MgNi5O8 (F-43m)

The starting structure is that of MgMn5O8 (I-4m2), with Mn replaced by Ni.

VASP relaxed the atoms and the lattice in PBE+U, with PBE PAW potentials (O, Mg, Ni_pv), a 520 eV cutoff, Gaussian smearing of 0.05 eV, U = 6.2 eV on Ni d and 6×6×6 k-points along the computed cell's own vectors. r2SCAN was run once at that geometry, with no U, from the same starting spins. The spins are collinear and spin–orbit coupling is left out, so no moment has an orbital part. An atom's moment is the part within a sphere round it, so the atoms' moments needn't add up to the cell's. In a test, such moments on V to Ni lay typically 0.2 to 0.4 μB from measured ordered moments. In a test, a search of spin orders like the one below ended with antiparallel spins for three in four known antiferromagnets, and with parallel ones for seven in eight ferromagnets.

Computing times, on virtual CPUs of a shared Intel Xeon server
Method | k-points | Work | Runs | Total CPU time
PBE+U (VASP) | 6×6×6 | 1 cell of 14 atoms, relaxed | 31 | 16 h
r2SCAN (VASP) | 6×6×6 | 1 cell of 14 atoms, fixed geometry | 1 | 36 min
A total includes any relaxation, mostly from another method's geometry, and further runs for band edges, spin states, other properties or references, whose cells and meshes can differ.

A machine-learned potential finds that the relaxed structure, once disturbed, distorts and gains about 8 meV per atom or more. In a metal, r2SCAN tends to overstate moments. The PBE+U formation energy is against the pure elements, each relaxed by the same method but with no U on Ni. It includes the fitted corrections of Wang et al. (2021) that the Materials Project uses: −0.687 eV for each O and −2.541 eV for each Ni. In a test on known compounds, such values lay typically 0.05 eV per atom from measured enthalpies, and over 0.18 in one case of ten. It doesn't show whether the crystal is stable against other compounds.

The crystal is cubic (F-43m). Its 14-atom cell in JSON:
{"lattice_angstrom": [[-2.9367, 2.9367, 4.1531], [2.9367, -2.9367, 4.1531], [2.9367, 2.9367, -4.1531]], "species": ["O", "O", "O", "O", "O", "O", "O", "O", "Mg", "Ni", "Ni", "Ni", "Ni", "Ni"], "fractional": [[0.8417, 0.6139, 0.2278], [0.8679, 0.1321, 0.7358], [0.8679, 0.1321, 0.2642], [0.8679, 0.6037, 0.7358], [0.3861, 0.1583, 0.7722], [0.3861, 0.6139, 0.2278], [0.3861, 0.6139, 0.7722], [0.3963, 0.1321, 0.2642], [0.25, 0.75, 0.5], [0.1279, 0.376, 0.7519], [0.0, 0.0, 0.0], [0.624, 0.376, 0.2481], [0.624, 0.376, 0.7519], [0.624, 0.8721, 0.2481]]}

Spin moments in μB, in the same order of atoms:
PBE+U: −0.15 −0.27 −0.27 −0.27 −0.15 −0.15 −0.15 −0.27 0.01 1.48 −2.00 1.48 1.48 1.48
r2SCAN: 0.04 −0.19 −0.19 −0.19 0.04 0.04 0.04 −0.19 0.01 1.10 −1.75 1.10 1.10 1.10

Net spin moment of the 14-atom cell: PBE+U gives 2.00 μB, r2SCAN gives 2.00 μB
Formation energy: PBE+U gives −1.298 eV/atom
Volume: PBE+U gives 10.23 Å³ per atom

In PBE+U the state given has antiparallel spins that don't cancel, and no gap or one of under 0.1 eV. Its spins started with sizes of 1 μB on Ni. The crystal was first relaxed from a start with parallel spins, and two other patterns of signs were then tried at that geometry. The lower lay 103 meV per atom of Ni below the first state, so it was relaxed in its turn and is the one given. The first had parallel spins, with a net moment of 8.00 μB for this cell. An order that wasn't tried may lie lower. The relaxation kept the symmetry of the atoms and their starting spins. Any distortions of under 0.02 Å were then averaged out. The crystal started in the space group I-4m2 and ended in F-43m. That change may belong to this one state at 0 K, and need not be seen in a sample.